Tetragonal VCr2Rh5 from first principles

The starting structure is a calculated one from the Alexandria database (agm005850084).

How was it computed?
The geometry is from PBEsol (VASP, 500 eV cutoff) under symmetry constraints. Values from the machine-learned potential SevenNet-0 follow a separate relaxation.

Computing times, on virtual CPUs of a shared Intel Xeon server
Method | k-points | One run
PBEsol (VASP) | 9×9×9 | not given
r2SCAN (GPAW) | 9×9×9 | 14 min on 8 CPUs
SevenNet-0 | n/a | under 1 s on 1 CPU
PBEsol+DMFT (w2dynamics) | 10×10×10 | not given
One run is the wall time to compute the 8-atom cell from scratch, at fixed geometry with those k-points, plus any analysis of its bands, orbitals and charges, which differs between methods. DMFT's k-points and times are for primitive cells, which can have fewer atoms, and one run covers its bands and all the iterations of its loop.

The density of states is a broadened average over interpolated bands, and can be 20% or more from the value at the Fermi level itself. Bulk VCr2Rh5 was computed with parallel spins. At its relaxed geometry under PBEsol, the lower of two antiparallel starts ends about 20 meV per magnetic atom higher, and no other order was tried.

Where are the atoms?
The crystal is tetragonal (I4/mmm). Its primitive cell in POSCAR format:
VCr2Rh5
1.0
-2.6512 2.6512 3.6872
2.6512 -2.6512 3.6872
2.6512 2.6512 -3.6872
V Cr Rh
1 2 5
Direct
0 0 0
0.5 0 0.5
0 0.5 0.5
0.5 0.5 0
0.5 0.5 0.5
0.5 0 0
0 0 0.5
0 0.5 0

What is known of its stability?
At 0 K, SevenNet-0 finds it unstable, with imaginary vibration at the zone centre (down to 51i cm⁻¹).

What does the calculation predict?
Property | PBEsol | SevenNet-0
Formation energy (eV/atom) | −0.162 | −0.200
Spin moment per atom (μB) | 0.22 | n/a
Volume per atom (Å³) | 12.96 | 13.67
Bulk modulus (GPa) | n/a | 238
Density of states within 0.4 eV of E_F (states/eV per atom) | 1.06 | n/a

It has no band gap in PBEsol, and the states at the Fermi level are mainly Cr d and Rh d. Dynamical mean-field theory (PBEsol+DMFT in w2dynamics; U = 4.5 eV and J = 0.7 eV on Cr d; U = 4.5 eV and J = 0.67 eV on Rh d; U = 4.9 eV and J = 0.64 eV on V d) describes the paramagnet at 600 K. Such results depend on U and J. The paramagnet is a metal whose quasiparticles are damped, so its mass enhancement is rough. It has a mass enhancement of 2.2 and unscreened d moments of up to 1.5 μB.